Relaxed structures: SnSi9

Shear strain was applied to SnSi9 between [11-20] and [0001]. The strain is the decrease of the right angle between them, in hundredths of a radian. Only the atoms relaxed in the strained cells.

SnSi9 (R3m), +0.75% shear strain between [11-20] and [0001], relaxed in PBE (VASP):
10
Lattice="3.9387 0.0148 0 1.9693 0.0065 -3.4116 0.0606 16.1709 -2.2702" pbc="T T T"
Si 3.973 8.205 -4.547
Si 3.991 15.214 -4.545
Sn 1.972 2.464 -3.411
Si 1.996 5.076 -3.41
Si 2.013 12.08 -3.409
Si 2.021 14.45 -3.408
Si 3.942 1.393 -2.273
Si 3.973 8.962 -2.272
Si 3.982 11.331 -2.272
Si 1.996 5.829 -1.136

SnSi9 (R3m), +1.5% shear strain between [11-20] and [0001], relaxed in PBE (VASP):
10
Lattice="3.9387 0.0296 0 1.9693 0.0139 -3.4116 0.1212 16.1709 -2.2702" pbc="T T T"
Si 4.007 8.22 -4.547
Si 4.042 15.229 -4.545
Sn 1.975 2.471 -3.411
Si 2.022 5.083 -3.41
Si 2.056 12.088 -3.409
Si 2.073 14.457 -3.408
Si 3.948 1.407 -2.273
Si 4.007 8.977 -2.272
Si 4.025 11.346 -2.272
Si 2.022 5.836 -1.136

SnSi9 (R3m), +2.25% shear strain between [11-20] and [0001], relaxed in PBE (VASP) (doubtful):
10
Lattice="3.9387 0.0443 0 1.9693 0.0213 -3.4116 0.1819 16.1709 -2.2702" pbc="T T T"
Si 4.041 8.234 -4.547
Si 4.094 15.244 -4.545
Sn 1.978 2.479 -3.411
Si 2.048 5.09 -3.41
Si 2.099 12.095 -3.409
Si 2.124 14.464 -3.408
Si 3.952 1.422 -2.273
Si 4.041 8.992 -2.273
Si 4.068 11.36 -2.272
Si 2.048 5.843 -1.136
